Relaxed structures: Sc6WSb2

One point defect at a time was put into Sc6WSb2: Sc vacancy (11-fold site); Sb-on-Sc antisite (12-fold site); Sb vacancy. The perfect cell has 27 atoms. Its lattice was held, and the atoms relaxed.

Sc6WSb2 (P31m), relaxed in r2SCAN+D3(BJ)-ATM:
{"group": "P31m", "cell": {"a": 7.57, "c": 4.1}, "sites": [["Sb", "2b", "1/3", "2/3", 0.4999], ["Sc", "3c", 0, 0.3954, 0], ["Sc", "3c", 0, 0.7617, 0.5], ["W", "1a", 0, 0, 0.0001]]}

A neutral Sc vacancy (11-fold site) in Sc6WSb2 (P31m), 27-atom cell, relaxed in r2SCAN:
26
Lattice="3.8004 6.5824 -4.1265 3.8004 -6.5824 -4.1265 -7.6007 0 -4.1265" pbc="T T T"
Sc -0.909 1.574 -10.372
Sc -0.879 -1.577 -10.323
Sc 1.805 -0.027 -10.323
Sc -2.286 3.959 -8.292
Sc -2.235 -4.007 -8.25
Sc 1.533 -2.656 -8.236
Sc 4.587 -0.068 -8.25
Sc -2.949 -0.021 -8.243
W 0.028 -0.049 -8.222
Sc 1.493 2.543 -8.243
Sc -0.924 1.6 -6.255
Sb -0.041 -4.419 -6.19
Sb -3.749 -2.202 -6.172
Sb 3.847 -2.174 -6.19
Sb 3.782 2.145 -6.172
Sb -3.819 2.187 -6.217
Sb 0.015 4.401 -6.217
Sc 2.838 -4.916 -6.038
Sc -0.853 -1.586 -6.028
Sc 1.8 -0.055 -6.028
Sc -3.086 0.045 -4.141
W -0.186 0.322 -4.097
Sc 1.505 2.695 -4.141
Sc -0.852 -1.584 -2.219
Sc 1.798 -0.054 -2.219
W 0.035 -0.06 -0.045

A neutral Sc vacancy (11-fold site) in Sc6WSb2 (P31m), 27-atom cell, relaxed in PBEsol:
26
Lattice="3.7685 6.5272 -4.0536 3.7685 -6.5272 -4.0536 -7.537 0 -4.0536" pbc="T T T"
Sc -0.895 1.55 -10.175
Sc -0.87 -1.57 -10.137
Sc 1.795 -0.032 -10.137
Sc -2.216 -3.976 -8.103
Sc 1.524 -2.64 -8.095
W 0.034 -0.059 -8.073
Sc 4.552 -0.069 -8.103
Sc -2.917 -0.023 -8.099
Sc 1.479 2.515 -8.099
Sc -2.269 3.93 -8.14
Sc -0.924 1.601 -6.168
Sb -0.039 -4.379 -6.074
Sb -3.72 -2.187 -6.065
Sb 3.812 -2.156 -6.074
Sb 3.754 2.128 -6.065
Sb -3.792 2.166 -6.114
Sb 0.02 4.368 -6.114
Sc 2.806 -4.861 -5.916
Sc -0.848 -1.573 -5.922
Sc 1.786 -0.052 -5.922
Sc -3.06 0.054 -4.069
Sc 1.483 2.677 -4.069
W -0.193 0.335 -4.024
Sc -0.844 -1.579 -2.181
Sc 1.79 -0.058 -2.181
W 0.034 -0.059 -0.049

A neutral Sc vacancy (11-fold site) in Sc6WSb2 (P31m), 27-atom cell, relaxed in r2SCAN+D3(BJ)-ATM:
26
Lattice="3.785 6.5559 -4.1004 3.785 -6.5559 -4.1004 -7.5701 0 -4.1004" pbc="T T T"
Sc -0.877 -1.574 -10.256
Sc 1.802 -0.027 -10.256
Sc -0.906 1.569 -10.306
Sc -2.222 -3.984 -8.196
Sc 1.532 -2.654 -8.184
W 0.029 -0.051 -8.17
Sc 4.562 -0.068 -8.196
Sc -2.943 -0.019 -8.192
Sc 1.488 2.539 -8.192
Sc -2.273 3.937 -8.238
Sc -0.922 1.597 -6.22
Sb -3.804 2.177 -6.179
Sb 0.016 4.383 -6.179
Sb -0.038 -4.399 -6.146
Sb -3.737 -2.194 -6.139
Sb 3.828 -2.167 -6.146
Sb 3.769 2.139 -6.139
Sc 2.825 -4.893 -5.993
Sc -0.85 -1.583 -5.989
Sc 1.795 -0.055 -5.989
Sc -3.082 0.044 -4.116
W -0.186 0.323 -4.071
Sc 1.503 2.691 -4.116
Sc -0.848 -1.582 -2.207
Sc 1.794 -0.056 -2.207
W 0.035 -0.061 -0.044

A neutral Sb-on-Sc antisite (12-fold site) in Sc6WSb2 (P31m), 27-atom cell, relaxed in r2SCAN:
27
Lattice="3.8004 6.5824 -4.1265 3.8004 -6.5824 -4.1265 -7.6007 0 -4.1265" pbc="T T T"
Sc -0.889 -1.55 -10.336
Sc 1.787 -0.005 -10.336
Sb -0.87 1.506 -10.315
Sc -2.271 3.934 -8.367
Sc -2.297 -3.952 -8.259
Sc 1.496 -2.591 -8.256
Sc -3.001 0.045 -8.27
Sc 4.571 0.013 -8.259
Sc 1.461 2.622 -8.27
W -0.002 0.004 -8.24
Sb 0.004 -4.398 -6.167
Sb 3.807 -2.202 -6.167
Sb -3.726 -2.043 -6.196
Sc -0.867 -1.587 -6.153
Sc 1.808 -0.043 -6.153
Sb -3.786 2.219 -6.203
Sb 3.632 2.206 -6.196
Sb -0.029 4.388 -6.203
Sc -0.885 1.533 -6.134
W 3.784 -6.554 -4.149
Sc -2.999 0.017 -4.111
W 0.01 -0.017 -4.118
Sc 1.484 2.606 -4.111
Sc 1.55 -2.685 -4.004
Sc -0.896 -1.569 -2.077
Sc 1.806 -0.009 -2.077
Sc -0.884 1.531 -2.121

A neutral Sb-on-Sc antisite (12-fold site) in Sc6WSb2 (P31m), 27-atom cell, relaxed in PBEsol:
27
Lattice="3.7685 6.5272 -4.0536 3.7685 -6.5272 -4.0536 -7.537 0 -4.0536" pbc="T T T"
Sc -0.888 -1.538 -10.153
Sc 1.776 0 -10.153
Sb -0.886 1.535 -10.132
Sc -2.251 3.899 -8.212
Sc -2.273 -3.919 -8.108
Sc 1.487 -2.576 -8.107
Sc -2.978 0.046 -8.132
W 0 -0.001 -8.096
Sc 4.53 0.009 -8.108
Sc 1.449 2.602 -8.132
Sb 0.007 -4.362 -6.058
Sb 3.774 -2.187 -6.058
Sb -3.693 -2.027 -6.09
Sb -3.753 2.198 -6.093
Sb 3.602 2.185 -6.09
Sb -0.027 4.349 -6.093
Sc -0.86 -1.58 -6.044
Sc 1.798 -0.046 -6.044
Sc -0.88 1.524 -6.031
W 3.756 -6.505 -4.074
Sc -2.976 0.02 -4.035
W 0.013 -0.023 -4.045
Sc 1.471 2.587 -4.035
Sc 1.541 -2.669 -3.942
Sc -0.878 1.521 -2.081
Sc -0.894 -1.563 -2.04
Sc 1.8 -0.008 -2.04

A neutral Sb-on-Sc antisite (12-fold site) in Sc6WSb2 (P31m), 27-atom cell, relaxed in r2SCAN+D3(BJ)-ATM:
27
Lattice="3.785 6.5559 -4.1004 3.785 -6.5559 -4.1004 -7.5701 0 -4.1004" pbc="T T T"
Sc -0.887 -1.545 -10.271
Sc 1.782 -0.004 -10.271
Sb -0.874 1.513 -10.249
Sc -2.258 3.911 -8.314
Sc -2.283 -3.931 -8.206
Sc 1.493 -2.587 -8.204
Sc -2.995 0.045 -8.219
W -0.003 0.005 -8.188
Sc 4.546 0.012 -8.206
Sc 1.459 2.616 -8.219
Sb -3.71 -2.035 -6.157
Sb -3.77 2.21 -6.164
Sb 3.617 2.195 -6.157
Sb -0.029 4.37 -6.164
Sb 0.005 -4.38 -6.128
Sb 3.791 -2.194 -6.128
Sc -0.863 -1.584 -6.114
Sc 1.804 -0.044 -6.114
Sc -0.883 1.529 -6.095
W 3.768 -6.526 -4.122
Sc -2.993 0.018 -4.084
W 0.011 -0.019 -4.092
Sc 1.481 2.601 -4.084
Sc 1.549 -2.683 -3.979
Sc -0.894 -1.566 -2.064
Sc 1.803 -0.009 -2.064
Sc -0.882 1.527 -2.109

A neutral Sb vacancy in Sc6WSb2 (P31m), 27-atom cell, relaxed in r2SCAN:
{"group": "R3", "cell": {"a": 13.165, "c": 12.379}, "sites": [["Sb", "3a", 0, 0, 0.4985], ["Sb", "3a", 0, 0, 0.8343], ["Sb", "9b", 0.0013, 0.6673, 0.1671], ["Sc", "9b", 0.0742, 0.2434, 0.1679], ["Sc", "9b", 0.0754, 0.2532, 0.5003], ["Sc", "9b", 0.0768, 0.4912, 0.4981], ["Sc", "9b", 0.197, 0.7367, 0.0041], ["Sc", "9b", 0.1997, 0.7373, 0.662], ["Sc", "9b", 0.201, 0.7384, 0.3339], ["W", "9b", 0.0001, 0.3364, 0.6666]]}

A neutral Sb vacancy in Sc6WSb2 (P31m), 27-atom cell, relaxed in PBEsol:
{"group": "R3", "cell": {"a": 13.054, "c": 12.161}, "sites": [["Sb", "3a", 0, 0, 0.4989], ["Sb", "3a", 0, 0, 0.8337], ["Sb", "9b", 0.0012, 0.6674, 0.1672], ["Sc", "9b", 0.0746, 0.2428, 0.1682], ["Sc", "9b", 0.0758, 0.2531, 0.5004], ["Sc", "9b", 0.0775, 0.492, 0.4978], ["Sc", "9b", 0.1972, 0.7365, 0.0042], ["Sc", "9b", 0.2, 0.7369, 0.6621], ["Sc", "9b", 0.2009, 0.7383, 0.3338], ["W", "9b", 0.0002, 0.3369, 0.6665]]}

A neutral Sb vacancy in Sc6WSb2 (P31m), 27-atom cell, relaxed in r2SCAN+D3(BJ)-ATM:
{"group": "R3", "cell": {"a": 13.112, "c": 12.301}, "sites": [["Sb", "3a", 0, 0, 0.1674], ["Sb", "3a", 0, 0, 0.832], ["Sb", "9b", 0.0015, 0.6673, 0.5004], ["Sc", "9b", 0.0741, 0.2423, 0.5012], ["Sc", "9b", 0.0754, 0.253, 0.8339], ["Sc", "9b", 0.0768, 0.4915, 0.8313], ["Sc", "9b", 0.1969, 0.7357, 0.3372], ["Sc", "9b", 0.1997, 0.7365, 0.9956], ["Sc", "9b", 0.2006, 0.7379, 0.6673], ["W", "9b", 0.0033, 0.3334, 0.3332]]}
